Magnetic moments of FeNi7Ge4O16 (P-1)

The starting structure is that of Mg7FeSi4O16 (P-1), with Mg replaced by Ni, and Si replaced by Ge.

Method
VASP relaxed the atoms and the lattice in PBE+U, with PBE PAW potentials (O, Fe_pv, Ni_pv, Ge_d), a 520 eV cutoff, Gaussian smearing of 0.05 eV, U = 5.3 eV on Fe d, U = 6.2 eV on Ni d and 5×4×2 k-points along the computed cell's own vectors. r2SCAN was run once at that geometry, with no U, from the same starting spins. The spins are collinear and spin–orbit coupling is left out, so no moment has an orbital part. An atom's moment is the part within a sphere round it, so the atoms' moments needn't add up to the cell's. In a test, such moments on V to Ni lay typically 0.2 to 0.4 μB from measured ordered moments. In a test, a search of spin orders like the one below ended with antiparallel spins for three in four known antiferromagnets, and with parallel ones for seven in eight ferromagnets.

Computing times, on virtual CPUs of a shared Intel Xeon server
Method | k-points | Work | Runs | Total CPU time
PBE+U (VASP) | 5×4×2 | 1 cell of 28 atoms, relaxed | 6 | 8.1 h
r2SCAN (VASP) | 5×4×2 | 1 cell of 28 atoms, fixed geometry | 1 | 2.3 h
A total includes any relaxation, mostly from another method's geometry, and further runs for band edges, spin states, other properties or references, whose cells and meshes can differ.

The PBE+U formation energy is against the pure elements, each relaxed by the same method but with no U on Fe or Ni. It includes the fitted corrections of Wang et al. (2021) that the Materials Project uses: −0.687 eV for each O, −2.256 eV for each Fe and −2.541 eV for each Ni. In a test on known compounds, such values lay typically 0.05 eV per atom from measured enthalpies, and over 0.18 in one case of ten. It doesn't show whether the crystal is stable against other compounds.

Results
Property | Method and value
Net spin moment of the 28-atom cell | PBE+U gives 2.00 μB, r2SCAN gives 2.00 μB
Formation energy | PBE+U gives −1.667 eV/atom
Volume | PBE+U gives 11.08 Å³ per atom

In PBE+U the state given has antiparallel spins that don't cancel, and a gap at the computed k-points. Its spins started with sizes of 5 μB on Fe and 3 μB on Ni. The crystal was first relaxed from a start with parallel spins, and two other patterns of signs were then tried at that geometry. The lower lay 9 meV per atom of Fe or Ni below the first state, so it was relaxed in its turn and is the one given. The first had parallel spins, with a net moment of 18.00 μB for this cell. So small a difference leaves the true order open. The relaxation kept the symmetry of the atoms and their starting spins. Any distortions of under 0.02 Å were then averaged out.

Structure
The crystal is triclinic, P-1 (No. 2), with a = 4.967 Å, b = 6.033 Å, c = 10.356 Å, α = 89.9°, β = 89.9°, γ = 89.9°. These and the sites are of the conventional cell, and the computed one has 28 atoms.

Element | Site | Position | Spin moment in PBE+U (μB) | Spin moment in r2SCAN (μB)
O | 2i | 0.2082, 0.7496, 0.0927 | −0.07 | −0.11
O | 2i | 0.2175, 0.2434, 0.5606 | 0.03 | 0.05
O | 2i | 0.2635, 0.0183, 0.8360 | −0.03 | −0.04
O | 2i | 0.7347, 0.5182, 0.1645 | −0.03 | −0.05
O | 2i | 0.7082, 0.2475, 0.4044 | 0.07 | 0.11
O | 2i | 0.2720, 0.2492, 0.0614 | −0.04 | −0.06
O | 2i | 0.2410, 0.0142, 0.3339 | 0.03 | 0.04
O | 2i | 0.2289, 0.4768, 0.3313 | 0.02 | 0.04
Fe | 1h | 1/2, 1/2, 1/2 | 3.74 | 3.63
Ni | 1a | 0, 0, 0 | −1.78 | −1.66
Ni | 2i | 0.0056, 0.7489, 0.2716 | −1.79 | −1.68
Ni | 1c | 0, 1/2, 0 | −1.78 | −1.66
Ni | 1f | 1/2, 0, 1/2 | 1.78 | 1.67
Ni | 2i | 0.5037, 0.2490, 0.2259 | 1.80 | 1.68
Ge | 2i | 0.0626, 0.2442, 0.4026 | 0.00 | 0.00
Ge | 2i | 0.5627, 0.7504, 0.0948 | 0.00 | 0.00